Relaxed structures: PtNi3

Films of PtNi3 with (10-10) faces were cut to different thicknesses. Each has the bulk's composition, and bare surfaces. Indices refer to the conventional cell of the ordered crystal (R-3m). On the cubic axes of the simpler crystal in which Ni and Pt aren't told apart, (10-10) is of the type {211}. The in-plane lattice was held at the bulk's, and all atoms relaxed.

PtNi3 (R-3m), spin-polarized, relaxed in r2SCAN:
{"group": "R-3m", "cell": {"a": 2.613, "c": 24.661}, "sites": [["Ni", "3a", 0, 0, 0], ["Ni", "6c", 0, 0, 0.2548], ["Pt", "3b", 0, 0, 0.5]]}

The (10-10) surface of PtNi3 (R-3m), 4.5 Å film, spin-polarized, relaxed in r2SCAN:
24
Lattice="24.6615 0 0 0 2.6134 0 0 0 16.7512" pbc="T T F"
Pt 20.633 1.307 6.621
Ni 1.937 1.307 6.746
Ni 8.255 1.307 6.687
Ni 14.611 1.307 6.707
Pt 4.048 0 7.16
Ni 10.18 0 7.234
Ni 16.463 0 7.374
Ni 22.657 0 7.407
Pt 12.331 1.307 7.715
Ni 6.196 1.307 7.931
Ni 18.46 1.307 8
Ni 0.014 1.307 8.075
Ni 8.207 0 8.676
Ni 2.024 0 8.821
Ni 14.422 0 8.751
Pt 20.551 0 9.036
Ni 10.225 1.307 9.345
Ni 16.419 1.307 9.377
Ni 22.702 1.307 9.518
Pt 4.173 1.307 9.591
Ni 6.284 0 10.005
Ni 18.271 0 10.044
Pt 12.249 0 10.13
Ni 24.627 0 10.064

The (10-10) surface of PtNi3 (R-3m), 4.5 Å film, spin-polarized, relaxed in PBEsol:
24
Lattice="24.3995 0 0 0 2.5989 0 0 0 16.7512" pbc="T T F"
Pt 20.443 1.299 6.706
Ni 1.983 1.299 6.782
Ni 8.182 1.299 6.795
Ni 14.503 1.299 6.771
Pt 4.08 0 7.175
Ni 10.098 0 7.234
Ni 16.358 0 7.388
Ni 22.464 0 7.457
Pt 12.215 1.299 7.651
Ni 6.149 1.299 7.94
Ni 0.002 1.299 7.979
Ni 18.29 1.299 7.979
Ni 1.984 0 8.812
Ni 8.131 0 8.772
Ni 14.243 0 8.772
Pt 20.318 0 9.1
Ni 10.069 1.299 9.295
Ni 16.175 1.299 9.363
Ni 22.435 1.299 9.518
Pt 4.053 1.299 9.577
Ni 6.15 0 9.969
Pt 12.09 0 10.045
Ni 18.03 0 9.98
Ni 24.35 0 9.956

The (10-10) surface of PtNi3 (R-3m), 5.3 Å film, spin-polarized, relaxed in r2SCAN:
28
Lattice="24.6615 0 0 0 2.6134 0 0 0 17.5015" pbc="T T F"
Pt 20.737 1.307 6.417
Ni 14.585 1.307 6.627
Ni 1.973 1.307 6.821
Ni 8.205 1.307 6.763
Ni 10.161 0 7.269
Ni 16.47 0 7.319
Pt 4.077 0 7.36
Ni 22.745 0 7.364
Pt 12.283 1.307 7.665
Ni 18.438 1.307 7.944
Ni 6.197 1.307 8.081
Ni 24.64 1.307 8.137
Ni 14.448 0 8.639
Ni 8.221 0 8.751
Pt 20.551 0 8.751
Ni 1.993 0 8.863
Ni 10.244 1.307 9.421
Ni 16.463 1.307 9.364
Ni 22.665 1.307 9.557
Pt 4.158 1.307 9.837
Pt 12.364 0 10.142
Ni 18.358 0 10.137
Ni 6.28 0 10.232
Ni 24.632 0 10.182
Ni 8.236 1.307 10.739
Ni 14.468 1.307 10.68
Ni 1.856 1.307 10.874
Pt 20.366 1.307 11.084

The (10-10) surface of PtNi3 (R-3m), 5.3 Å film, spin-polarized, relaxed in PBEsol:
28
Lattice="24.3995 0 0 0 2.5989 0 0 0 17.5015" pbc="T T F"
Pt 20.533 1.299 6.445
Ni 14.465 1.299 6.669
Ni 1.984 1.299 6.831
Ni 8.163 1.299 6.789
Ni 10.08 0 7.328
Pt 4.071 0 7.375
Ni 16.332 0 7.365
Ni 22.517 0 7.437
Pt 12.189 1.299 7.683
Ni 18.259 1.299 7.909
Ni 6.14 1.299 8.044
Ni 24.392 1.299 8.098
Ni 14.297 0 8.659
Ni 1.969 0 8.842
Ni 8.133 0 8.751
Pt 20.333 0 8.751
Ni 16.274 1.299 9.404
Ni 10.126 1.299 9.457
Ni 22.407 1.299 9.593
Pt 4.077 1.299 9.819
Pt 12.195 0 10.127
Ni 18.149 0 10.064
Ni 24.334 0 10.136
Ni 6.187 0 10.174
Ni 8.103 1.299 10.712
Ni 14.283 1.299 10.67
Ni 1.801 1.299 10.833
Pt 20.133 1.299 11.057

The (10-10) surface of PtNi3 (R-3m), 6.0 Å film, spin-polarized, relaxed in r2SCAN:
32
Lattice="24.6615 0 0 0 2.6134 0 0 0 18.2517" pbc="T T F"
Pt 21.023 1.307 6.142
Ni 14.473 1.307 6.689
Ni 2.062 1.307 6.852
Ni 8.205 1.307 6.924
Ni 22.897 0 7.216
Ni 16.394 0 7.266
Pt 4.151 0 7.395
Ni 10.143 0 7.431
Ni 18.366 1.307 7.796
Pt 12.261 1.307 7.862
Ni 0.079 1.307 8.114
Ni 6.231 1.307 8.278
Pt 20.478 0 8.421
Ni 14.425 0 8.692
Ni 2.033 0 8.922
Ni 8.202 0 8.927
Ni 16.46 1.307 9.325
Ni 22.628 1.307 9.33
Ni 10.237 1.307 9.56
Pt 4.184 1.307 9.831
Ni 18.431 0 9.973
Ni 24.583 0 10.137
Pt 12.4 0 10.39
Ni 6.296 0 10.456
Ni 14.518 1.307 10.82
Pt 20.511 1.307 10.857
Ni 1.764 1.307 11.036
Ni 8.268 1.307 10.986
Ni 16.457 0 11.328
Ni 22.6 0 11.4
Ni 10.189 0 11.563
Pt 3.639 0 12.11

The (10-10) surface of PtNi3 (R-3m), 6.0 Å film, spin-polarized, relaxed in PBEsol:
32
Lattice="24.3995 0 0 0 2.5989 0 0 0 18.2517" pbc="T T F"
Pt 20.505 1.299 6.44
Ni 2 1.299 6.775
Ni 14.435 1.299 6.789
Ni 8.197 1.299 6.854
Pt 4.129 0 7.138
Ni 10.108 0 7.392
Ni 16.326 0 7.4
Ni 22.52 0 7.362
Pt 12.206 1.299 7.876
Ni 18.254 1.299 7.968
Ni 0.014 1.299 8.072
Ni 6.18 1.299 8.058
Pt 20.314 0 8.749
Ni 1.944 0 8.779
Ni 8.102 0 8.831
Ni 14.285 0 8.781
Ni 16.297 1.299 9.421
Pt 4.086 1.299 9.503
Ni 10.114 1.299 9.471
Ni 22.455 1.299 9.473
Ni 18.22 0 10.194
Ni 24.386 0 10.18
Ni 6.146 0 10.284
Pt 12.194 0 10.376
Ni 1.879 1.299 10.89
Ni 8.074 1.299 10.851
Ni 14.292 1.299 10.86
Pt 20.27 1.299 11.114
Ni 16.203 0 11.398
Ni 9.964 0 11.462
Ni 22.4 0 11.477
Pt 3.894 0 11.812

The (10-10) surface of PtNi3 (R-3m), 6.8 Å film, spin-polarized, relaxed in r2SCAN:
36
Lattice="24.6615 0 0 0 2.6134 0 0 0 19.002" pbc="T T F"
Pt 20.768 1.307 6.488
Ni 1.944 1.307 6.746
Ni 8.259 1.307 6.781
Ni 14.618 1.307 6.771
Pt 4.098 0 7.1
Ni 10.179 0 7.333
Ni 16.514 0 7.445
Ni 22.776 0 7.396
Pt 12.315 1.307 7.758
Ni 6.219 1.307 7.984
Ni 0.016 1.307 8.131
Ni 18.461 1.307 8.052
Ni 2.012 0 8.805
Ni 8.173 0 8.799
Ni 14.475 0 8.787
Pt 20.55 0 8.829
Pt 4.11 1.307 9.501
Ni 10.175 1.307 9.455
Ni 16.441 1.307 9.501
Ni 22.707 1.307 9.547
Ni 0.048 0 10.203
Ni 6.208 0 10.197
Pt 12.332 0 10.173
Ni 18.407 0 10.215
Ni 8.205 1.307 10.871
Ni 2.001 1.307 11.018
Ni 14.421 1.307 10.95
Pt 20.567 1.307 11.244
Ni 10.106 0 11.606
Ni 16.368 0 11.557
Ni 22.703 0 11.669
Pt 4.123 0 11.902
Ni 18.264 1.307 12.231
Ni 24.623 1.307 12.221
Ni 6.276 1.307 12.256
Pt 12.114 1.307 12.514

The (10-10) surface of PtNi3 (R-3m), 6.8 Å film, spin-polarized, relaxed in PBEsol:
36
Lattice="24.3995 0 0 0 2.5989 0 0 0 19.002" pbc="T T F"
Pt 20.489 1.299 6.605
Ni 1.981 1.299 6.825
Ni 8.218 1.299 6.811
Ni 14.556 1.299 6.763
Pt 4.116 0 7.13
Ni 10.132 0 7.328
Ni 16.402 0 7.474
Ni 22.511 0 7.49
Pt 12.261 1.299 7.66
Ni 6.178 1.299 7.985
Ni 0.016 1.299 8.124
Ni 18.306 1.299 8.083
Ni 1.952 0 8.837
Ni 8.113 0 8.785
Ni 14.335 0 8.76
Pt 20.359 0 8.94
Ni 10.062 1.299 9.401
Pt 4.067 1.299 9.501
Ni 16.266 1.299 9.501
Ni 22.471 1.299 9.601
Pt 12.174 0 10.062
Ni 0.02 0 10.217
Ni 6.181 0 10.165
Ni 18.198 0 10.242
Ni 8.117 1.299 10.878
Ni 14.227 1.299 10.919
Ni 1.955 1.299 11.016
Pt 20.272 1.299 11.342
Ni 10.022 0 11.512
Ni 16.13 0 11.528
Ni 22.401 0 11.674
Pt 4.017 0 11.872
Ni 6.153 1.299 12.177
Ni 17.976 1.299 12.239
Ni 24.315 1.299 12.191
Pt 12.044 1.299 12.397
